Relaxed structures: Ag2CdGeS4

In Ag2CdGeS4, one Ge atom in 4 was replaced by Sn or Pb. All runs used one cell of 32 atoms, in which the atoms and the lattice relaxed.

Ag2CdGeS4 (Pna21), relaxed in HSE06:
{"group": "Pna2_1", "cell": {"a": 13.872, "b": 8.105, "c": 6.645}, "sites": [["Ag", "4a", 0.0747, 0.241, 0.9983], ["Ag", "4a", 0.1614, 0.9982, 0.4837], ["Cd", "4a", 0.1588, 0.4875, 0.4919], ["Ge", "4a", 0.09, 0.7423, 0.9965], ["S", "4a", 0.0606, 0.2423, 0.6109], ["S", "4a", 0.093, 0.7438, 0.662], ["S", "4a", 0.1625, 0.5149, 0.1081], ["S", "4a", 0.1642, 0.971, 0.1023]]}

Ag2CdGeS4 (Pna21), relaxed in PBEsol:
{"group": "Pna2_1", "cell": {"a": 13.707, "b": 7.923, "c": 6.566}, "sites": [["Ag", "4a", 0.0754, 0.2465, 0.9979], ["Ag", "4a", 0.1624, 0.9997, 0.4817], ["Cd", "4a", 0.1593, 0.4893, 0.4912], ["Ge", "4a", 0.0892, 0.7448, 0.9968], ["S", "4a", 0.0634, 0.2403, 0.6171], ["S", "4a", 0.0905, 0.7492, 0.6565], ["S", "4a", 0.1639, 0.9805, 0.1059], ["S", "4a", 0.165, 0.5113, 0.1067]]}

Ag2CdGeS4 (Pna21), relaxed in r2SCAN+rVV10:
{"group": "Pna2_1", "cell": {"a": 13.753, "b": 7.98, "c": 6.61}, "sites": [["Ag", "4a", 0.0762, 0.2422, 0.0007], ["Ag", "4a", 0.1597, 0.0003, 0.4795], ["Cd", "4a", 0.1574, 0.4871, 0.4894], ["Ge", "4a", 0.0906, 0.7428, 0.9966], ["S", "4a", 0.0601, 0.241, 0.6167], ["S", "4a", 0.0918, 0.7461, 0.6609], ["S", "4a", 0.1651, 0.5125, 0.1067], ["S", "4a", 0.1657, 0.9745, 0.1032]]}

Sn substituting for Ge in Ag2CdGeS4 (Pna21), 1 in 4, relaxed in HSE06:
32
Lattice="-0.0004 0.0019 -6.6741 0.0126 -8.1535 0.0023 -13.953 0.0219 -0.0009" pbc="T T T"
Ge -5.727 -6.169 -6.665
Ag -5.918 -2.098 -6.651
Cd -9.136 -8.087 -6.624
Sn -12.696 -6.024 -6.62
Cd -2.286 -4.141 -6.628
Ag -9.146 -4.04 -6.57
Ag -12.947 -1.95 -6.647
Ag -2.323 -0.07 -6.563
S -5.675 -6.163 -4.438
S -12.646 -6.032 -4.222
S -2.276 -3.931 -4.071
S -6.102 -2.089 -4.086
S -13.125 -1.945 -4.078
S -9.199 -0.118 -4.07
S -9.234 -3.814 -4.034
S -2.295 -0.236 -4.026
Ag -1.094 -6.162 -3.314
Ag -7.996 -6.013 -3.322
Ag -4.724 -4.097 -3.251
Cd -11.691 -3.889 -3.27
Ge -1.265 -2.092 -3.315
Ge -8.195 -1.965 -3.329
Cd -4.755 -0.082 -3.303
Ag -11.637 -0.01 -3.244
S -1.303 -2.092 -1.086
S -8.216 -1.984 -1.107
S -11.581 -8.02 -0.691
S -4.732 -8.016 -0.745
S -1.004 -6.179 -0.736
S -7.823 -6.061 -0.74
S -4.725 -4.306 -0.709
S -11.596 -4.043 -0.726

Sn substituting for Ge in Ag2CdGeS4 (Pna21), 1 in 4, relaxed in PBEsol:
32
Lattice="0.0001 0.0021 -6.5944 0.0109 -7.9713 0.0025 -13.7879 0.0188 0.0002" pbc="T T T"
Ge -5.671 -6.009 -6.587
Ag -12.795 -1.951 -6.558
Ag -5.838 -2.007 -6.569
Cd -9.033 -7.917 -6.541
Sn -12.558 -5.91 -6.544
Ag -9.046 -3.965 -6.474
Cd -2.259 -4.036 -6.543
Ag -2.312 -0.061 -6.465
S -5.642 -5.98 -4.348
S -12.528 -5.944 -4.131
S -5.991 -2.062 -4.076
S -12.932 -1.885 -4.066
S -2.283 -3.871 -4.012
S -9.12 -3.807 -4.006
S -2.266 -0.155 -3.997
S -9.123 -0.087 -4.014
Ag -1.094 -5.983 -3.281
Ag -7.915 -5.926 -3.285
Ge -1.239 -2.024 -3.274
Ge -8.086 -1.942 -3.291
Cd -4.697 -0.066 -3.26
Ag -4.654 -3.995 -3.194
Cd -11.545 -3.817 -3.229
Ag -11.482 -0.03 -3.19
S -8.09 -1.984 -1.058
S -1.258 -2 -1.033
S -1.035 -6.062 -0.771
S -7.767 -5.909 -0.777
S -11.446 -7.921 -0.705
S -4.646 -7.866 -0.728
S -4.671 -4.134 -0.721
S -11.419 -3.924 -0.709

Sn substituting for Ge in Ag2CdGeS4 (Pna21), 1 in 4, relaxed in r2SCAN:
32
Lattice="-0.0001 0.0019 -6.6656 0.014 -8.0913 0.0023 -13.9086 0.0241 -0.0001" pbc="T T T"
Ge -5.708 -6.116 -6.659
Cd -9.095 -8.029 -6.608
Sn -12.649 -5.977 -6.608
Cd -2.27 -4.116 -6.614
Ag -5.878 -2.068 -6.648
Ag -12.913 -1.936 -6.636
Ag -9.1 -4.017 -6.544
Ag -2.311 -0.072 -6.533
S -5.668 -6.101 -4.431
S -12.614 -5.998 -4.202
S -2.289 -3.909 -4.062
S -6.08 -2.085 -4.103
S -13.084 -1.916 -4.09
S -9.181 -0.103 -4.059
S -9.212 -3.802 -4.035
S -2.295 -0.211 -4.023
Ag -1.109 -6.102 -3.321
Ag -7.982 -5.967 -3.327
Cd -11.66 -3.851 -3.255
Ge -1.264 -2.07 -3.311
Ge -8.167 -1.953 -3.326
Cd -4.751 -0.081 -3.295
Ag -4.717 -4.062 -3.23
Ag -11.595 -0.024 -3.226
S -1.294 -2.064 -1.081
S -8.173 -1.984 -1.103
S -1.001 -6.147 -0.756
S -7.799 -6.007 -0.764
S -11.533 -7.98 -0.694
S -4.696 -7.961 -0.743
S -4.704 -4.251 -0.715
S -11.537 -3.99 -0.715

Sn substituting for Ge in Ag2CdGeS4 (Pna21), 1 in 4, relaxed in r2SCAN+rVV10:
32
Lattice="0.0001 0.002 -6.64 0.0152 -8.0295 0.0024 -13.8365 0.0262 0.0001" pbc="T T T"
Cd -9.037 -7.968 -6.576
Ge -5.676 -6.066 -6.636
Sn -12.577 -5.929 -6.58
Cd -2.249 -4.091 -6.585
Ag -5.837 -2.042 -6.629
Ag -12.854 -1.921 -6.612
Ag -9.043 -3.994 -6.508
Ag -2.292 -0.069 -6.495
S -5.642 -6.049 -4.414
S -12.548 -5.955 -4.179
S -6.048 -2.075 -4.101
S -13.018 -1.892 -4.085
S -2.289 -3.884 -4.048
S -9.174 -3.781 -4.02
S -2.292 -0.196 -4.006
S -9.142 -0.093 -4.042
Ag -1.107 -6.047 -3.317
Ag -7.946 -5.921 -3.322
Ge -1.262 -2.051 -3.299
Ge -8.126 -1.939 -3.314
Cd -4.736 -0.083 -3.279
Ag -4.699 -4.029 -3.207
Cd -11.608 -3.813 -3.235
Ag -11.537 -0.028 -3.201
S -8.124 -1.976 -1.097
S -1.289 -2.045 -1.075
S -0.991 -6.108 -0.767
S -7.757 -5.959 -0.777
S -11.463 -7.928 -0.689
S -4.657 -7.903 -0.741
S -4.671 -4.206 -0.712
S -11.463 -3.946 -0.708

Pb substituting for Ge in Ag2CdGeS4 (Pna21), 1 in 4, relaxed in HSE06:
32
Lattice="0.0003 0.0051 -6.6842 0.0188 -8.1758 0.0061 -13.9923 0.0327 0.0006" pbc="T T T"
Ge -5.745 -6.177 -6.678
Ag -5.927 -2.094 -6.658
Ag -12.983 -1.952 -6.653
Cd -9.137 -8.116 -6.634
Pb -12.736 -6.024 -6.618
Cd -2.319 -4.134 -6.639
Ag -9.136 -4.033 -6.587
Ag -2.369 -0.094 -6.57
S -5.685 -6.175 -4.45
S -12.68 -6.039 -4.125
S -2.283 -3.93 -4.078
S -6.107 -2.088 -4.096
S -13.169 -1.936 -4.082
S -9.206 -0.116 -4.081
S -9.246 -3.812 -4.046
S -2.301 -0.237 -4.03
Ag -1.107 -6.164 -3.299
Ag -8.008 -6.014 -3.326
Ag -4.734 -4.104 -3.265
Cd -11.707 -3.866 -3.267
Ge -1.27 -2.094 -3.317
Ge -8.203 -1.964 -3.343
Cd -4.764 -0.073 -3.319
Ag -11.643 -0.007 -3.247
S -1.305 -2.099 -1.085
S -8.215 -1.984 -1.121
S -4.757 -8.029 -0.754
S -11.573 -8.1 -0.696
S -1.1 -6.206 -0.733
S -7.843 -6.078 -0.739
S -4.755 -4.312 -0.718
S -11.575 -3.974 -0.727

Pb substituting for Ge in Ag2CdGeS4 (Pna21), 1 in 4, relaxed in PBEsol:
32
Lattice="0.001 0.0054 -6.6034 0.0199 -7.9949 0.0066 -13.8336 0.0341 0.002" pbc="T T T"
Cd -9.045 -7.94 -6.551
Cd -2.295 -4.028 -6.556
Ag -12.828 -1.954 -6.57
Ag -5.849 -2.007 -6.569
Pb -12.608 -5.89 -6.537
Ag -9.02 -3.949 -6.493
Ag -2.372 -0.092 -6.472
S -5.658 -5.992 -4.359
S -5.995 -2.062 -4.081
S -12.98 -1.874 -4.073
S -12.565 -5.949 -4.014
S -2.287 -3.873 -4.02
S -9.133 -3.804 -4.02
S -2.27 -0.156 -4.002
S -9.138 -0.084 -4.025
Ag -1.102 -5.987 -3.256
Ag -7.936 -5.93 -3.292
Ge -1.241 -2.027 -3.275
Ge -8.096 -1.94 -3.307
Cd -4.705 -0.054 -3.281
Ag -4.66 -4.008 -3.211
Cd -11.563 -3.79 -3.221
Ag -11.498 -0.026 -3.188
S -8.087 -1.972 -1.073
S -1.255 -2.006 -1.029
S -1.15 -6.097 -0.765
S -7.789 -5.926 -0.778
S -4.679 -7.881 -0.74
S -4.705 -4.138 -0.734
S -11.378 -3.836 -0.709
S -11.465 0 -0.716
Ge -5.692 -6.021 0.004

Pb substituting for Ge in Ag2CdGeS4 (Pna21), 1 in 4, relaxed in r2SCAN:
32
Lattice="0.0009 0.0058 -6.6748 0.0225 -8.1156 0.0071 -13.9532 0.039 0.0018" pbc="T T T"
Ag -5.887 -2.062 -6.651
Cd -9.102 -8.055 -6.618
Pb -12.698 -5.966 -6.599
Cd -2.307 -4.109 -6.627
Ag -9.084 -4.001 -6.565
Ag -12.946 -1.939 -6.643
Ag -2.374 -0.106 -6.54
S -5.681 -6.113 -4.443
S -12.651 -6.004 -4.082
S -2.293 -3.909 -4.07
S -6.083 -2.084 -4.111
S -13.131 -1.901 -4.094
S -9.189 -0.098 -4.071
S -9.224 -3.798 -4.049
S -2.3 -0.211 -4.026
Ag -1.118 -6.104 -3.294
Ag -7.997 -5.967 -3.332
Ge -1.267 -2.072 -3.312
Ge -8.175 -1.951 -3.342
Cd -4.76 -0.07 -3.316
Ag -4.722 -4.073 -3.246
Cd -11.677 -3.821 -3.249
Ag -11.602 -0.016 -3.225
S -1.292 -2.073 -1.077
S -8.168 -1.977 -1.118
S -4.728 -7.974 -0.756
S -7.823 -6.023 -0.763
S -11.529 -8.063 -0.698
S -1.117 -6.186 -0.748
S -4.739 -4.255 -0.726
S -11.503 -3.904 -0.714
Ge -5.73 -6.127 0.002

Pb substituting for Ge in Ag2CdGeS4 (Pna21), 1 in 4, relaxed in r2SCAN+rVV10:
32
Lattice="0.0015 0.006 -6.6486 0.0243 -8.0524 0.0073 -13.8807 0.0419 0.0031" pbc="T T T"
Cd -9.046 -7.993 -6.585
Pb -12.623 -5.912 -6.569
Cd -2.285 -4.085 -6.598
Ag -5.846 -2.035 -6.628
Ag -12.893 -1.921 -6.617
Ag -9.022 -3.979 -6.526
Ag -2.354 -0.103 -6.5
S -5.655 -6.062 -4.425
S -12.583 -5.958 -4.059
S -2.293 -3.882 -4.056
S -6.051 -2.076 -4.106
S -13.065 -1.876 -4.087
S -9.148 -0.089 -4.052
S -9.186 -3.777 -4.032
S -2.295 -0.194 -4.007
Ag -1.115 -6.044 -3.294
Ag -7.962 -5.92 -3.326
Ge -1.264 -2.051 -3.301
Ge -8.133 -1.937 -3.328
Cd -4.743 -0.072 -3.301
Ag -4.702 -4.043 -3.222
Cd -11.624 -3.78 -3.227
Ag -11.541 -0.022 -3.2
S -1.289 -2.053 -1.072
S -8.12 -1.968 -1.11
S -4.688 -7.915 -0.754
S -1.102 -6.145 -0.76
S -7.781 -5.976 -0.776
S -11.461 -8.006 -0.691
S -4.706 -4.209 -0.723
S -11.429 -3.857 -0.705
Ge -5.697 -6.076 -0.001
